Orthorhombic PtAg2Cu from first principles

This crystal was built from PtPd2Cu (Cmmm) by replacing Pd by Ag.

Method
The geometry is from r2SCAN (our DFT code, 500 eV cutoff) under symmetry constraints. Values from the hybrid HSE06 (our DFT code) follow a separate relaxation.

Computing times, on virtual CPUs of a shared AMD EPYC server
Method | k-points | One run
r2SCAN (our DFT code) | 9×9×14 | 76 s on 1 CPU
MS2 (VASP) | 9×9×14 | not given
MS-PBEl (VASP) | 9×9×14 | not given
HSE06 (our DFT code) | 7×7×11 | 46 s on 4 CPUs
HISS (our DFT code) | 7×7×11 | 48 s on 4 CPUs
One run is the wall time to compute the 4-atom cell from scratch, at fixed geometry with those k-points, plus any analysis of its bands, orbitals and charges, which differs between methods.

The plasma energy is the unscreened one, from the bands' slopes on the Fermi surface, which was sampled on a fine grid of its own, and not on the k-mesh. It is not the plasmon's energy, which is shifted by transitions between bands. Among metals that have been measured, Drude fits to optical data mostly come within 10% of such values for simple and noble metals. They are up to about 40% lower for transition metals and their compounds, and lower still for strongly correlated ones. The mean over directions is a root mean square. Spin-orbit coupling can matter with Pt: in tests on metals with 5d elements, it lowered the plasma energy by 5% typically and 17% at most. The resistivity is only the part that phonons cause in a perfect, ordered crystal, by the Boltzmann equation with harmonic phonons and no thermal expansion. In tests, half of 74 compounds measured 1.1 to 2 times r2SCAN's value, or 1.2 to 2.1 times PBEsol's, in part from their defects. A quarter measured more, carbides often several times as much, and a few about a third less than was computed. Spin-orbit coupling is left out, and can matter with Pt: in tests with Ta, W, Re, Ir and Pt, leaving it out put the resistivity 4 to 36% low. The mean over directions is the inverse of the mean conductivity, and is near a polycrystal's value. HSE06 tends to make a metal's bands too wide and its moments too large, so a GGA is often nearer to measurement.

Properties
Method | Formation energy (eV/atom) | Volume per atom (Å³) | Resistivity from phonons at 300 K (mean over directions), in μΩ cm | Drude plasma energy (mean over directions), in eV
r2SCAN | 0.029 | 15.39 | 3.85 | 6.61
HSE06 | −0.008 | 15.65 | n/a | n/a

It has no band gap in r2SCAN. It has none in HSE06 or HISS either.

Stability
At 0 K, r2SCAN finds no imaginary vibration in a supercell of 180 atoms. In r2SCAN it is unstable against its elements.

Structure
The crystal is orthorhombic (Cmmm). Its primitive cell in fractional coordinates:
a, b, c = 4.827, 4.827, 2.829 Å; α, β, γ = 90°, 90°, 110.91°
Cu 0 0 0.5
Ag 0 0.5 0
Ag 0.5 0 0
Pt 0.5 0.5 0.5